Relaxed structures: CuInS2

Biaxial strain was applied to CuInS2 in the (001) plane. Positive strain is tensile. The atoms and the rest of the lattice relaxed, so that the only stress is the imposed one.

CuInS2 (P-4m2), relaxed in WC (Quantum ESPRESSO):
{"group": "P-4m2", "cell": {"a": 3.903, "c": 5.447}, "sites": [["Cu", "1a", 0, 0, 0], ["In", "1c", 0.5, 0.5, 0.5], ["S", "2g", 0, 0.5, 0.2177]]}

CuInS2 (P-4m2), relaxed in LDA (SIESTA):
{"group": "P-4m2", "cell": {"a": 3.878, "c": 5.423}, "sites": [["Cu", "1a", 0, 0, 0], ["In", "1c", 0.5, 0.5, 0.5], ["S", "2g", 0, 0.5, 0.2173]]}

CuInS2 (P-4m2), -1% biaxial strain in the (001) plane, relaxed in HSE06 (our DFT code):
{"group": "P-4m2", "cell": {"a": 3.909, "c": 5.594}, "sites": [["Cu", "1a", 0, 0, 0], ["In", "1c", 0.5, 0.5, 0.5], ["S", "2g", 0, 0.5, 0.229]]}

CuInS2 (P-4m2), -1% biaxial strain in the (001) plane, relaxed in PBEsol (our DFT code):
{"group": "P-4m2", "cell": {"a": 3.865, "c": 5.523}, "sites": [["Cu", "1a", 0, 0, 0], ["In", "1c", 0.5, 0.5, 0.5], ["S", "2g", 0, 0.5, 0.2184]]}

CuInS2 (P-4m2), -1% biaxial strain in the (001) plane, relaxed in r2SCAN (our DFT code):
{"group": "P-4m2", "cell": {"a": 3.893, "c": 5.56}, "sites": [["Cu", "1a", 0, 0, 0], ["In", "1c", 0.5, 0.5, 0.5], ["S", "2g", 0, 0.5, 0.2225]]}

CuInS2 (P-4m2), -1% biaxial strain in the (001) plane, relaxed in BEEF-vdW (VASP):
{"group": "P-4m2", "cell": {"a": 3.957, "c": 5.656}, "sites": [["Cu", "1a", 0, 0, 0], ["In", "1c", 0.5, 0.5, 0.5], ["S", "2g", 0, 0.5, 0.2245]]}

CuInS2 (P-4m2), -1% biaxial strain in the (001) plane, relaxed in r2SCAN+D3(BJ) (GPAW):
{"group": "P-4m2", "cell": {"a": 3.877, "c": 5.539}, "sites": [["Cu", "1a", 0, 0, 0], ["In", "1c", 0.5, 0.5, 0.5], ["S", "2g", 0, 0.5, 0.2232]]}

CuInS2 (P-4m2), -1% biaxial strain in the (001) plane, relaxed in HISS (our DFT code):
{"group": "P-4m2", "cell": {"a": 3.889, "c": 5.575}, "sites": [["Cu", "1a", 0, 0, 0], ["In", "1c", 0.5, 0.5, 0.5], ["S", "2g", 0, 0.5, 0.2317]]}

CuInS2 (P-4m2), -1% biaxial strain in the (001) plane, relaxed in LDA (SIESTA):
{"group": "P-4m2", "cell": {"a": 3.84, "c": 5.493}, "sites": [["Cu", "1a", 0, 0, 0], ["In", "1c", 0.5, 0.5, 0.5], ["S", "2g", 0, 0.5, 0.2179]]}

CuInS2 (P-4m2), -0.5% biaxial strain in the (001) plane, relaxed in HSE06 (our DFT code):
{"group": "P-4m2", "cell": {"a": 3.929, "c": 5.559}, "sites": [["Cu", "1a", 0, 0, 0], ["In", "1c", 0.5, 0.5, 0.5], ["S", "2g", 0, 0.5, 0.2288]]}

CuInS2 (P-4m2), -0.5% biaxial strain in the (001) plane, relaxed in PBEsol (our DFT code):
{"group": "P-4m2", "cell": {"a": 3.884, "c": 5.487}, "sites": [["Cu", "1a", 0, 0, 0], ["In", "1c", 0.5, 0.5, 0.5], ["S", "2g", 0, 0.5, 0.218]]}

CuInS2 (P-4m2), -0.5% biaxial strain in the (001) plane, relaxed in r2SCAN (our DFT code):
{"group": "P-4m2", "cell": {"a": 3.913, "c": 5.524}, "sites": [["Cu", "1a", 0, 0, 0], ["In", "1c", 0.5, 0.5, 0.5], ["S", "2g", 0, 0.5, 0.2223]]}

CuInS2 (P-4m2), -0.5% biaxial strain in the (001) plane, relaxed in BEEF-vdW (VASP):
{"group": "P-4m2", "cell": {"a": 3.977, "c": 5.621}, "sites": [["Cu", "1a", 0, 0, 0], ["In", "1c", 0.5, 0.5, 0.5], ["S", "2g", 0, 0.5, 0.2243]]}

CuInS2 (P-4m2), -0.5% biaxial strain in the (001) plane, relaxed in r2SCAN+D3(BJ) (GPAW):
{"group": "P-4m2", "cell": {"a": 3.896, "c": 5.502}, "sites": [["Cu", "1a", 0, 0, 0], ["In", "1c", 0.5, 0.5, 0.5], ["S", "2g", 0, 0.5, 0.2229]]}

CuInS2 (P-4m2), -0.5% biaxial strain in the (001) plane, relaxed in HISS (our DFT code):
{"group": "P-4m2", "cell": {"a": 3.908, "c": 5.54}, "sites": [["Cu", "1a", 0, 0, 0], ["In", "1c", 0.5, 0.5, 0.5], ["S", "2g", 0, 0.5, 0.2315]]}

CuInS2 (P-4m2), -0.5% biaxial strain in the (001) plane, relaxed in LDA (SIESTA):
{"group": "P-4m2", "cell": {"a": 3.859, "c": 5.458}, "sites": [["Cu", "1a", 0, 0, 0], ["In", "1c", 0.5, 0.5, 0.5], ["S", "2g", 0, 0.5, 0.2176]]}

CuInS2 (P-4m2), +0.5% biaxial strain in the (001) plane, relaxed in HSE06 (our DFT code):
{"group": "P-4m2", "cell": {"a": 3.968, "c": 5.487}, "sites": [["Cu", "1a", 0, 0, 0], ["In", "1c", 0.5, 0.5, 0.5], ["S", "2g", 0, 0.5, 0.2284]]}

CuInS2 (P-4m2), +0.5% biaxial strain in the (001) plane, relaxed in PBEsol (our DFT code):
{"group": "P-4m2", "cell": {"a": 3.923, "c": 5.413}, "sites": [["Cu", "1a", 0, 0, 0], ["In", "1c", 0.5, 0.5, 0.5], ["S", "2g", 0, 0.5, 0.2173]]}

CuInS2 (P-4m2), +0.5% biaxial strain in the (001) plane, relaxed in r2SCAN (our DFT code):
{"group": "P-4m2", "cell": {"a": 3.952, "c": 5.452}, "sites": [["Cu", "1a", 0, 0, 0], ["In", "1c", 0.5, 0.5, 0.5], ["S", "2g", 0, 0.5, 0.2217]]}

CuInS2 (P-4m2), +0.5% biaxial strain in the (001) plane, relaxed in BEEF-vdW (VASP):
{"group": "P-4m2", "cell": {"a": 4.017, "c": 5.551}, "sites": [["Cu", "1a", 0, 0, 0], ["In", "1c", 0.5, 0.5, 0.5], ["S", "2g", 0, 0.5, 0.2236]]}

CuInS2 (P-4m2), +0.5% biaxial strain in the (001) plane, relaxed in r2SCAN+D3(BJ) (GPAW):
{"group": "P-4m2", "cell": {"a": 3.935, "c": 5.427}, "sites": [["Cu", "1a", 0, 0, 0], ["In", "1c", 0.5, 0.5, 0.5], ["S", "2g", 0, 0.5, 0.2223]]}

CuInS2 (P-4m2), +0.5% biaxial strain in the (001) plane, relaxed in HISS (our DFT code):
{"group": "P-4m2", "cell": {"a": 3.948, "c": 5.469}, "sites": [["Cu", "1a", 0, 0, 0], ["In", "1c", 0.5, 0.5, 0.5], ["S", "2g", 0, 0.5, 0.2311]]}

CuInS2 (P-4m2), +0.5% biaxial strain in the (001) plane, relaxed in LDA (SIESTA):
{"group": "P-4m2", "cell": {"a": 3.898, "c": 5.387}, "sites": [["Cu", "1a", 0, 0, 0], ["In", "1c", 0.5, 0.5, 0.5], ["S", "2g", 0, 0.5, 0.2169]]}

CuInS2 (P-4m2), +1% biaxial strain in the (001) plane, relaxed in HSE06 (our DFT code):
{"group": "P-4m2", "cell": {"a": 3.988, "c": 5.452}, "sites": [["Cu", "1a", 0, 0, 0], ["In", "1c", 0.5, 0.5, 0.5], ["S", "2g", 0, 0.5, 0.2281]]}

CuInS2 (P-4m2), +1% biaxial strain in the (001) plane, relaxed in PBEsol (our DFT code):
{"group": "P-4m2", "cell": {"a": 3.943, "c": 5.377}, "sites": [["Cu", "1a", 0, 0, 0], ["In", "1c", 0.5, 0.5, 0.5], ["S", "2g", 0, 0.5, 0.2169]]}

CuInS2 (P-4m2), +1% biaxial strain in the (001) plane, relaxed in r2SCAN (our DFT code):
{"group": "P-4m2", "cell": {"a": 3.972, "c": 5.415}, "sites": [["Cu", "1a", 0, 0, 0], ["In", "1c", 0.5, 0.5, 0.5], ["S", "2g", 0, 0.5, 0.2215]]}

CuInS2 (P-4m2), +1% biaxial strain in the (001) plane, relaxed in BEEF-vdW (VASP):
{"group": "P-4m2", "cell": {"a": 4.037, "c": 5.515}, "sites": [["Cu", "1a", 0, 0, 0], ["In", "1c", 0.5, 0.5, 0.5], ["S", "2g", 0, 0.5, 0.2233]]}

CuInS2 (P-4m2), +1% biaxial strain in the (001) plane, relaxed in WC (Quantum ESPRESSO):
{"group": "P-4m2", "cell": {"a": 3.942, "c": 5.372}, "sites": [["Cu", "1a", 0, 0, 0], ["In", "1c", 0.5, 0.5, 0.5], ["S", "2g", 0, 0.5, 0.217]]}

CuInS2 (P-4m2), +1% biaxial strain in the (001) plane, relaxed in r2SCAN+D3(BJ) (GPAW):
{"group": "P-4m2", "cell": {"a": 3.955, "c": 5.39}, "sites": [["Cu", "1a", 0, 0, 0], ["In", "1c", 0.5, 0.5, 0.5], ["S", "2g", 0, 0.5, 0.222]]}

CuInS2 (P-4m2), +1% biaxial strain in the (001) plane, relaxed in HISS (our DFT code):
{"group": "P-4m2", "cell": {"a": 3.967, "c": 5.434}, "sites": [["Cu", "1a", 0, 0, 0], ["In", "1c", 0.5, 0.5, 0.5], ["S", "2g", 0, 0.5, 0.2309]]}

CuInS2 (P-4m2), +1% biaxial strain in the (001) plane, relaxed in LDA (SIESTA):
{"group": "P-4m2", "cell": {"a": 3.917, "c": 5.351}, "sites": [["Cu", "1a", 0, 0, 0], ["In", "1c", 0.5, 0.5, 0.5], ["S", "2g", 0, 0.5, 0.2166]]}

CuInS2 (P-4m2), +1% biaxial strain in the (001) plane, other dimensions held, relaxed in HSE06 (our DFT code):
{"group": "P-4m2", "cell": {"a": 3.988, "c": 5.523}, "sites": [["Cu", "1a", 0, 0, 0], ["In", "1c", 0.5, 0.5, 0.5], ["S", "2g", 0, 0.5, 0.2295]]}

CuInS2 (P-4m2), +1% biaxial strain in the (001) plane, other dimensions held, relaxed in PBEsol (our DFT code):
{"group": "P-4m2", "cell": {"a": 3.943, "c": 5.45}, "sites": [["Cu", "1a", 0, 0, 0], ["In", "1c", 0.5, 0.5, 0.5], ["S", "2g", 0, 0.5, 0.2179]]}

CuInS2 (P-4m2), +1% biaxial strain in the (001) plane, other dimensions held, relaxed in r2SCAN (our DFT code):
{"group": "P-4m2", "cell": {"a": 3.972, "c": 5.489}, "sites": [["Cu", "1a", 0, 0, 0], ["In", "1c", 0.5, 0.5, 0.5], ["S", "2g", 0, 0.5, 0.2225]]}

CuInS2 (P-4m2), +1% biaxial strain in the (001) plane, other dimensions held, relaxed in BEEF-vdW (VASP):
{"group": "P-4m2", "cell": {"a": 4.037, "c": 5.586}, "sites": [["Cu", "1a", 0, 0, 0], ["In", "1c", 0.5, 0.5, 0.5], ["S", "2g", 0, 0.5, 0.2243]]}

CuInS2 (P-4m2), +1% biaxial strain in the (001) plane, other dimensions held, relaxed in r2SCAN+D3(BJ) (GPAW):
{"group": "P-4m2", "cell": {"a": 3.955, "c": 5.465}, "sites": [["Cu", "1a", 0, 0, 0], ["In", "1c", 0.5, 0.5, 0.5], ["S", "2g", 0, 0.5, 0.2231]]}

CuInS2 (P-4m2), +1% biaxial strain in the (001) plane, other dimensions held, relaxed in HISS (our DFT code):
{"group": "P-4m2", "cell": {"a": 3.967, "c": 5.505}, "sites": [["Cu", "1a", 0, 0, 0], ["In", "1c", 0.5, 0.5, 0.5], ["S", "2g", 0, 0.5, 0.2323]]}

CuInS2 (P-4m2), +1% biaxial strain in the (001) plane, other dimensions held, relaxed in LDA (SIESTA):
{"group": "P-4m2", "cell": {"a": 3.917, "c": 5.423}, "sites": [["Cu", "1a", 0, 0, 0], ["In", "1c", 0.5, 0.5, 0.5], ["S", "2g", 0, 0.5, 0.2174]]}
